Relaxed structures: N2O5

In N2O5, every N atom was replaced by P or As. Each began in the structure of N2O5, and the atoms and the lattice relaxed within its symmetry.

N2O5 (P63/mmc), unstable to distortion according to a learned potential, relaxed in HSE06+D3 (VASP):
{"group": "P6_3/mmc", "cell": {"a": 5.452, "c": 6.522}, "sites": [["N", "2b", 0, 0, 0.25], ["N", "2c", "1/3", "2/3", 0.25], ["O", "4f", "1/3", "2/3", 0.0779], ["O", "6h", 0.1324, 0.2648, 0.75]]}

N2O5 (P63/mmc), unstable to distortion according to a learned potential, relaxed in rev-vdW-DF2 (VASP):
{"group": "P6_3/mmc", "cell": {"a": 5.428, "c": 6.361}, "sites": [["N", "2b", 0, 0, 0.25], ["N", "2c", "1/3", "2/3", 0.25], ["O", "4f", "1/3", "2/3", 0.0705], ["O", "6h", 0.1352, 0.2703, 0.75]]}

N2O5 (P63/mmc), unstable to distortion according to a learned potential, relaxed in r2SCAN+D3(BJ) (VASP):
{"group": "P6_3/mmc", "cell": {"a": 5.378, "c": 6.33}, "sites": [["N", "2b", 0, 0, 0.25], ["N", "2c", "1/3", "2/3", 0.25], ["O", "4f", "1/3", "2/3", 0.071], ["O", "6h", 0.1354, 0.2709, 0.75]]}

P2O5 (P63/mmc), unstable to distortion according to a learned potential, relaxed in HSE06+D3 (VASP):
{"group": "P6_3/mmc", "cell": {"a": 5.287, "c": 8.632}, "sites": [["O", "4f", "1/3", "2/3", 0.0843], ["O", "6h", 0.1606, 0.3212, 0.75], ["P", "2b", 0, 0, 0.25], ["P", "2c", "1/3", "2/3", 0.25]]}

P2O5 (P63/mmc), unstable to distortion according to a learned potential, relaxed in rev-vdW-DF2 (VASP):
{"group": "P6_3/mmc", "cell": {"a": 5.332, "c": 8.212}, "sites": [["O", "4f", "1/3", "2/3", 0.0728], ["O", "6h", 0.1618, 0.3237, 0.75], ["P", "2b", 0, 0, 0.25], ["P", "2c", "1/3", "2/3", 0.25]]}

P2O5 (P63/mmc), unstable to distortion according to a learned potential, relaxed in r2SCAN+D3(BJ) (VASP):
{"group": "P6_3/mmc", "cell": {"a": 5.287, "c": 8.214}, "sites": [["O", "4f", "1/3", "2/3", 0.075], ["O", "6h", 0.1614, 0.3228, 0.75], ["P", "2b", 0, 0, 0.25], ["P", "2c", "1/3", "2/3", 0.25]]}

As2O5 (P63/mmc), unstable to distortion according to a learned potential, relaxed in HSE06+D3 (VASP):
{"group": "P6_3/mmc", "cell": {"a": 5.522, "c": 9.051}, "sites": [["As", "2b", 0, 0, 0.25], ["As", "2c", "1/3", "2/3", 0.25], ["O", "4f", "1/3", "2/3", 0.0742], ["O", "6h", 0.1707, 0.3413, 0.75]]}

As2O5 (P63/mmc), unstable to distortion according to a learned potential, relaxed in rev-vdW-DF2 (VASP):
{"group": "P6_3/mmc", "cell": {"a": 5.571, "c": 8.514}, "sites": [["As", "2b", 0, 0, 0.25], ["As", "2c", "1/3", "2/3", 0.25], ["O", "4f", "1/3", "2/3", 0.0591], ["O", "6h", 0.1726, 0.3452, 0.75]]}

As2O5 (P63/mmc), unstable to distortion according to a learned potential, relaxed in r2SCAN+D3(BJ) (VASP):
{"group": "P6_3/mmc", "cell": {"a": 5.51, "c": 8.515}, "sites": [["As", "2b", 0, 0, 0.25], ["As", "2c", "1/3", "2/3", 0.25], ["O", "4f", "1/3", "2/3", 0.0618], ["O", "6h", 0.1722, 0.3443, 0.75]]}
